Crystal record: IrPdGe2 (Pmc21)

IrPdGe2 was modelled from IrPtGe2 (Pmc21; itself made from PtSi by substitution) by replacing Pt by Pd.

We optimised the atoms and lattice with plane-wave PBE in Quantum ESPRESSO, keeping the symmetry. For comparison we relaxed it with the machine-learned potential PET-OMAD-S.

Computing times, on virtual CPUs of a shared server
Method | k-points | One run
PBE (Quantum ESPRESSO) | 10×6×7 | 2.5 min on 8 CPUs
TPSS (VASP) | 10×6×7 | not given
PET-OMAD-S | n/a | under 1 s on 1 CPU
One run is the wall time to compute the 8-atom cell from scratch, at fixed geometry with those k-points, plus any analysis of its bands, orbitals and charges, which differs between methods.

The density of states is a broadened average over interpolated bands, and can be 20% or more from the value at the Fermi level itself.

The crystal is orthorhombic, Pmc21 (No. 26), with a = 3.673 Å, b = 6.305 Å, c = 5.611 Å. Its sites are Ge 2b (1/2, 0.174, 0.812), 2a (0, 0.342, 0.191); Ir 2b (1/2, 0.452, 0.498); Pd 2a (0, 0.057, 0.500).

Method | Formation energy (eV/atom) | Volume per atom (Å³) | Bulk modulus (GPa) | Density of states at E_F (states/eV per atom)
PBE | −0.409 | 16.24 | n/a | 0.19
PET-OMAD-S | −0.444 | 15.60 | 154 | n/a

It has no band gap in PBE.

At 0 K, PET-OMAD-S finds no imaginary vibration in a supercell of 64 atoms.